Relaxed structures: NaBa3IrO6

One point defect at a time was put into NaBa3IrO6: Na vacancy; Ba vacancy. The perfect cell has 44 atoms. Its lattice was held, and the atoms relaxed.

NaBa3IrO6 (R-3c), spin-polarized, relaxed in r2SCAN:
{"group": "R-3c", "cell": {"a": 10.147, "c": 11.87}, "sites": [["Ba", "18e", 0, 0.3562, 0.75], ["Ir", "6b", 0, 0, 0], ["Na", "6a", 0, 0, 0.25], ["O", "36f", 0.017, 0.167, 0.9009]]}

NaBa3IrO6 (R-3c), spin-polarized, relaxed in PBEsol:
{"group": "R-3c", "cell": {"a": 10.028, "c": 11.847}, "sites": [["Ba", "18e", 0, 0.3564, 0.75], ["Ir", "6b", 0, 0, 0], ["Na", "6a", 0, 0, 0.25], ["O", "36f", 0.0168, 0.1681, 0.9007]]}

A neutral Na vacancy in NaBa3IrO6 (R-3c), 44-atom cell, spin-polarized, relaxed in r2SCAN:
{"group": "R32", "cell": {"a": 10.147, "c": 23.74}, "sites": [["Ba", "9d", 0, 0.6463, 0], ["Ba", "9e", 0, 0.6507, 0.5], ["Ba", "18f", 0.0017, 0.357, 0.2494], ["Ir", "6c", 0, 0, 0.1254], ["Ir", "6c", 0, 0, 0.3747], ["Na", "3a", 0, 0, 0], ["Na", "6c", 0, 0, 0.2493], ["O", "18f", 0.0161, 0.1657, 0.6751], ["O", "18f", 0.0164, 0.8489, 0.4207], ["O", "18f", 0.0174, 0.1675, 0.1747], ["O", "18f", 0.0175, 0.8501, 0.9238]]}

A neutral Na vacancy in NaBa3IrO6 (R-3c), 44-atom cell, spin-polarized, relaxed in PBEsol:
{"group": "R32", "cell": {"a": 10.028, "c": 23.695}, "sites": [["Ba", "9d", 0, 0.6458, 0], ["Ba", "9e", 0, 0.6507, 0.5], ["Ba", "18f", 0.0017, 0.3573, 0.2494], ["Ir", "6c", 0, 0, 0.1255], ["Ir", "6c", 0, 0, 0.375], ["Na", "3a", 0, 0, 0], ["Na", "6c", 0, 0, 0.2499], ["O", "18f", 0.0163, 0.1675, 0.6749], ["O", "18f", 0.0166, 0.8474, 0.4211], ["O", "18f", 0.0167, 0.1681, 0.1749], ["O", "18f", 0.0169, 0.8489, 0.924]]}

A neutral Ba vacancy in NaBa3IrO6 (R-3c), 44-atom cell, spin-polarized, relaxed in r2SCAN:
{"group": "C2", "cell": {"a": 16.876, "b": 10.147, "c": 9.846, "beta": 123.18}, "sites": [["Ba", "2b", 0, 0.7677, 0.5], ["Ba", "4c", 0.0689, 0.443, 0.3828], ["Ba", "4c", 0.0718, 0.9578, 0.9003], ["Ba", "4c", 0.1753, 0.3021, 0.8566], ["Ba", "4c", 0.1771, 0.8004, 0.354], ["Ba", "4c", 0.2456, 0.4788, 0.2436], ["Ir", "4c", 0.1258, 0.6296, 0.8728], ["Ir", "4c", 0.1267, 0.1231, 0.3793], ["Na", "2a", 0, 0.6231, 0], ["Na", "2b", 0, 0.121, 0.5], ["Na", "4c", 0.2494, 0.1231, 0.2518], ["O", "4c", 0.0022, 0.1888, 0.7294], ["O", "4c", 0.0077, 0.6949, 0.2428], ["O", "4c", 0.0868, 0.9665, 0.4472], ["O", "4c", 0.0877, 0.4771, 0.9358], ["O", "4c", 0.1006, 0.5356, 0.6727], ["O", "4c", 0.1045, 0.026, 0.1902], ["O", "4c", 0.151, 0.7222, 0.0726], ["O", "4c", 0.1519, 0.2129, 0.5789], ["O", "4c", 0.1657, 0.7864, 0.8086], ["O", "4c", 0.1732, 0.2757, 0.327], ["O", "4c", 0.2404, 0.0621, 0.009], ["O", "4c", 0.2411, 0.5536, 0.5007]]}

A neutral Ba vacancy in NaBa3IrO6 (R-3c), 44-atom cell, spin-polarized, relaxed in PBEsol:
{"group": "C2", "cell": {"a": 16.824, "b": 10.028, "c": 9.793, "beta": 123.63}, "sites": [["Ba", "2b", 0, 0.7691, 0.5], ["Ba", "4c", 0.0691, 0.4413, 0.3817], ["Ba", "4c", 0.0712, 0.9587, 0.8994], ["Ba", "4c", 0.1752, 0.3026, 0.8562], ["Ba", "4c", 0.1774, 0.8006, 0.3548], ["Ba", "4c", 0.2458, 0.4783, 0.2441], ["Ir", "4c", 0.1256, 0.6299, 0.8725], ["Ir", "4c", 0.1269, 0.1228, 0.3796], ["Na", "2a", 0, 0.6178, 0], ["Na", "2b", 0, 0.1207, 0.5], ["Na", "4c", 0.2492, 0.1248, 0.2522], ["O", "4c", 0.0035, 0.1894, 0.731], ["O", "4c", 0.0077, 0.6945, 0.2434], ["O", "4c", 0.0866, 0.9641, 0.4468], ["O", "4c", 0.0878, 0.4737, 0.9359], ["O", "4c", 0.0996, 0.5366, 0.6723], ["O", "4c", 0.1039, 0.0247, 0.188], ["O", "4c", 0.1514, 0.7215, 0.0724], ["O", "4c", 0.1529, 0.2142, 0.5806], ["O", "4c", 0.1656, 0.79, 0.8084], ["O", "4c", 0.1736, 0.2781, 0.3268], ["O", "4c", 0.2399, 0.5531, 0.4993], ["O", "4c", 0.2407, 0.0631, 0.0088]]}
